NaGaSeTe (P3m1)

NaGaSeTe was derived from InGaSeTe (P3m1; itself made from GaSe by substitution) by replacing In by Na.

The geometry is from PBE+D3(BJ) (VASP, 450 eV cutoff) under symmetry constraints.

Computing times, on virtual CPUs of a shared server
Method | k-points | One run
PBE+D3(BJ) (VASP) | 10×10×2 | 3 min on 1 CPU
One run is the wall time to compute the 8-atom cell from scratch, at fixed geometry with those k-points, plus any analysis of its bands, orbitals and charges, which differs between methods.

A machine-learned potential finds that this structure, once disturbed, distorts and gains at least 322 meV per atom. The density of states is a broadened average over interpolated bands, and can be 20% or more from the value at the Fermi level itself.

{"space_group": "P3m1 (No. 156)", "abc_angstrom": [3.925, 3.925, 17.428], "angles": [90, 90, 120], "sites": [["Ga", "1b", 0.3333, 0.6667, 0.0863], ["Ga", "1b", 0.3333, 0.6667, 0.9452], ["Se", "1a", 0, 0, 0.1483], ["Se", "1c", 0.6667, 0.3333, 0.2999], ["Na", "1a", 0, 0, 0.3842], ["Na", "1a", 0, 0, 0.5782], ["Te", "1a", 0, 0, 0.8678], ["Te", "1c", 0.6667, 0.3333, 0.6901]]}

Property | PBE+D3(BJ)
Formation energy (eV/atom) | −0.194
Volume per atom (Å³) | 29.07
Density of states at E_F (states/eV per atom) | 0.53

It has no band gap in PBE+D3(BJ), and the states at the Fermi level are mainly Se p and Te p.